Computed properties of Sn3Ge2Si (I-4m2)

The starting structure is that of Ge (Fd-3m), with 1/2 of the Ge replaced by Sn and 1/6 of the Ge replaced by Si in one ordered arrangement.

How was it computed?
Our DFT code relaxed the cell in r2SCAN, with our DFT code's soft PAW datasets, plane waves to 500 eV, Gaussian smearing of 0.1 eV. A copy was also relaxed with the hybrid HSE06 (our DFT code) and PBEsol (our DFT code).

Computing times, on virtual CPUs of a shared AMD EPYC server
Method | k-points | One run
r2SCAN (our DFT code) | 8×8×8 | 85 s on 1 CPU
PBEsol (our DFT code) | 8×8×8 | 46 s on 1 CPU
mBEEF (VASP) | 8×8×8 | not given
r2SCAN+D3(BJ) (VASP) | 8×8×8 | not given
HSE06 (our DFT code) | 8×8×8 | 64 s on 8 CPUs
HISS (our DFT code) | 8×8×8 | 67 s on 8 CPUs
One run is the wall time to compute the 6-atom cell from scratch, at fixed geometry with those k-points, plus any analysis of its bands, orbitals and charges, which differs between methods.

What does the calculation predict?
Method | Band gap (eV) | Formation energy (eV/atom) | Volume per atom (Å³) | Bulk modulus (GPa)
r2SCAN | 0.05 | 0.071 | 28.24 | n/a
HSE06 | 0.34 | 0.075 | 28.18 | n/a
PBEsol | 0.00 | 0.068 | 28.03 | 55

The r2SCAN gap is so narrow that the bands may be crossed or inverted. The hybrid HISS in our DFT code disagrees on the band gap, giving 0.83 eV.

What is known of its stability?
At 0 K, r2SCAN finds no imaginary vibration at the zone centre. In r2SCAN it is unstable against its elements.

Where are the atoms?
data_Sn3Ge2Si
_symmetry_space_group_name_H-M 'I-4m2'
_symmetry_Int_Tables_number 119
_cell_length_a 4.308
_cell_length_b 4.308
_cell_length_c 18.257
_cell_angle_alpha 90
_cell_angle_beta 90
_cell_angle_gamma 90
loop_
_atom_site_label
_atom_site_fract_x
_atom_site_fract_y
_atom_site_fract_z
Si1 0 0 0
Ge1 0 0 0.3341
Sn1 0 0.5 0.0815
Sn2 0.5 0 0.25